Crystal record: SrAg2Au3 (Cmmm)

This crystal was derived from EuAg5 (P6/mmm) by replacing Eu by Sr, then replacing 60% of the Ag by Au in an ordered pattern.

We optimised the atoms and lattice with plane-wave PBE in VASP, keeping the symmetry. For comparison we relaxed it with the machine-learned potential PET-OMAD-S.

Computing times, on virtual CPUs of a shared server
Method | k-points | One run
PBE (VASP) | 8×8×8 | 4.4 min on 1 CPU
PET-OMAD-S | n/a | under 1 s on 1 CPU
One run is the wall time to compute the 6-atom cell from scratch, at fixed geometry with those k-points, plus any analysis of its bands, orbitals and charges, which differs between methods.

The density of states is a broadened average over interpolated bands, and can be 20% or more from the value at the Fermi level itself.

Formation energy (eV/atom): PBE gives −0.401, PET-OMAD-S gives −0.362
Volume per atom (Å³): PBE gives 22.00, PET-OMAD-S gives 20.66
Bulk modulus (GPa): PET-OMAD-S gives 92
Density of states within 0.4 eV of E_F (states/eV per atom): PBE gives 0.36

It has no band gap in PBE.

At 0 K, PET-OMAD-S finds no imaginary vibration in a supercell of 48 atoms. Its PBE energy of mixing from SrAg5 and SrAu5 in the P6/mmm structure is −44 meV/atom.

The crystal is orthorhombic (Cmmm). Its primitive cell in extended XYZ format, in Å:
6
Lattice="-2.8332 -4.9073 0 5.7328 -0.0383 0 0 0 4.6749" pbc="T T T"
Au 2.866 -1.655 0
Au 0.034 -3.291 0
Au -1.417 -2.454 2.337
Ag 1.45 -2.473 2.337
Ag 2.866 -0.019 2.337
Sr 0 0 0